Relaxed structures: MgZr2Al

One point defect at a time was put into MgZr2Al: Al vacancy; Ar interstitial. The perfect cell has 36 atoms. Its lattice was held, and the atoms relaxed.

A neutral Al vacancy in MgZr2Al (P4/mmm), 36-atom cell, relaxed in r2SCAN:
{"group": "P4/mmm", "cell": {"a": 9.061, "c": 9.153}, "sites": [["Al", "4k", 0.3371, 0.3371, 0.5], ["Al", "4m", 0, 0.3438, 0.5], ["Mg", "1a", 0, 0, 0], ["Mg", "4j", 0.3309, 0.3309, 0], ["Mg", "4l", 0, 0.3297, 0], ["Zr", "2h", 0.5, 0.5, 0.2783], ["Zr", "8r", 0.1639, 0.1639, 0.2921], ["Zr", "8t", 0.1687, 0.5, 0.2748]]}

A neutral Al vacancy in MgZr2Al (P4/mmm), 36-atom cell, relaxed in PBEsol:
{"group": "P4/mmm", "cell": {"a": 8.979, "c": 9.065}, "sites": [["Al", "4k", 0.336, 0.336, 0.5], ["Al", "4m", 0, 0.3425, 0.5], ["Mg", "1a", 0, 0, 0], ["Mg", "4j", 0.3312, 0.3312, 0], ["Mg", "4l", 0, 0.3299, 0], ["Zr", "2h", 0.5, 0.5, 0.278], ["Zr", "8r", 0.1635, 0.1635, 0.2904], ["Zr", "8t", 0.1685, 0.5, 0.2744]]}

A neutral Ar interstitial in MgZr2Al (P4/mmm), 36-atom cell, relaxed in r2SCAN:
{"group": "P4/mmm", "cell": {"a": 9.061, "c": 9.153}, "sites": [["Al", "1d", 0.5, 0.5, 0.5], ["Al", "4k", 0.1677, 0.1677, 0.5], ["Al", "4o", 0.1659, 0.5, 0.5], ["Ar", "1a", 0, 0, 0], ["Mg", "1c", 0.5, 0.5, 0], ["Mg", "4j", 0.1972, 0.1972, 0], ["Mg", "4n", 0.1623, 0.5, 0], ["Zr", "2g", 0, 0, 0.2854], ["Zr", "8r", 0.3337, 0.3337, 0.282], ["Zr", "8s", 0, 0.3342, 0.281]]}

A neutral Ar interstitial in MgZr2Al (P4/mmm), 36-atom cell, relaxed in PBEsol:
{"group": "P4/mmm", "cell": {"a": 8.979, "c": 9.065}, "sites": [["Al", "1d", 0.5, 0.5, 0.5], ["Al", "4k", 0.1676, 0.1676, 0.5], ["Al", "4o", 0.1656, 0.5, 0.5], ["Ar", "1a", 0, 0, 0], ["Mg", "1c", 0.5, 0.5, 0], ["Mg", "4j", 0.1973, 0.1973, 0], ["Mg", "4n", 0.1624, 0.5, 0], ["Zr", "2g", 0, 0, 0.2845], ["Zr", "8r", 0.3338, 0.3338, 0.2812], ["Zr", "8s", 0, 0.334, 0.2799]]}
